Relaxed structures: IrRhZnAl

The Al and Zn atoms of IrRhZnAl were arranged in different patterns on the sites that they share. All patterns used one cell of 16 atoms with 8 of these sites, and the atoms and the lattice relaxed.

IrRhZnAl (F-43m), relaxed in PBEsol:
{"group": "F-43m", "cell": {"a": 5.959}, "sites": [["Al", "4d", 0.25, 0.25, 0.75], ["Ir", "4b", 0, 0, 0.5], ["Rh", "4a", 0, 0, 0], ["Zn", "4c", 0.25, 0.25, 0.25]]}

IrRhZnAl (P42/mmc), relaxed in r2SCAN:
{"group": "P4_2/mmc", "cell": {"a": 4.226, "c": 5.975}, "sites": [["Al", "2f", 0.5, 0.5, 0.25], ["Ir", "2d", 0, 0.5, 0.5], ["Rh", "2c", 0, 0.5, 0], ["Zn", "2e", 0, 0, 0.25]]}

IrRhZnAl (P42/mmc), relaxed in PBEsol:
{"group": "P4_2/mmc", "cell": {"a": 4.213, "c": 5.963}, "sites": [["Al", "2f", 0.5, 0.5, 0.25], ["Ir", "2d", 0, 0.5, 0.5], ["Rh", "2c", 0, 0.5, 0], ["Zn", "2e", 0, 0, 0.25]]}

IrRhZnAl (P4222), relaxed in PBEsol:
{"group": "P4_222", "cell": {"a": 5.961, "c": 5.954}, "sites": [["Al", "2a", 0, 0, 0], ["Al", "2d", 0, 0.5, 0.5], ["Ir", "4o", 0.2475, 0.2475, 0.75], ["Rh", "4n", 0.2486, 0.2486, 0.25], ["Zn", "2b", 0.5, 0.5, 0], ["Zn", "2c", 0, 0.5, 0]]}

IrRhZnAl (P-43m), relaxed in PBEsol:
{"group": "P-43m", "cell": {"a": 5.958}, "sites": [["Al", "1b", 0.5, 0.5, 0.5], ["Al", "3c", 0, 0.5, 0.5], ["Ir", "4e", 0.2525, 0.2525, 0.7475], ["Rh", "4e", 0.2514, 0.2514, 0.2514], ["Zn", "1a", 0, 0, 0], ["Zn", "3d", 0, 0, 0.5]]}
